Trigonal CdCuSSe from first principles

This crystal was derived from CdMnSSe (R3m; itself made from MnS by substitution) by replacing Mn by Cu.

Method
Structure relaxed by PBEsol in a DFT program. Relaxed separately: the machine-learned potential SevenNet-0.

Computing times, on virtual CPUs of a shared Intel Xeon (Granite Rapids) server
Method | k-points | One run
PBEsol | 12×12×12 | 2.4 min on 4 CPUs
r2SCAN | 12×12×12 | 3 min on 2 CPUs
SevenNet-0 | n/a | under 1 s on 1 CPU
One run is the wall time to compute the 8-atom cell from scratch, at fixed geometry with those k-points, plus any analysis of its bands, orbitals and charges, which differs between methods.

A machine-learned potential finds that this structure, once disturbed, distorts and gains at least 48 meV per atom. The density of states is a broadened average over interpolated bands, and can be 20% or more from the value at the Fermi level itself. The formation energy's elemental references include the S8 molecule.

Properties
Method | Formation energy (eV/atom) | Volume per atom (Å³) | Density of states within 0.4 eV of E_F (states/eV per atom)
PBEsol | −0.243 | 17.79 | 0.53
SevenNet-0 | −0.180 | 19.00 | n/a

It has no band gap in PBEsol, and the states at the Fermi level are mainly Se p, S p and Cu d.

Stability
At 0 K, SevenNet-0 finds it unstable against strain.

Structure
The crystal is trigonal, R3m (No. 160, hexagonal axes), with a = 3.656 Å, c = 18.442 Å. Its sites are S 3a (0, 0, 0.2398); Cu 3a (0, 0, 0.5044); Se 3a (0, 0, 0.7609); Cd 3a (0, 0, 0.9949).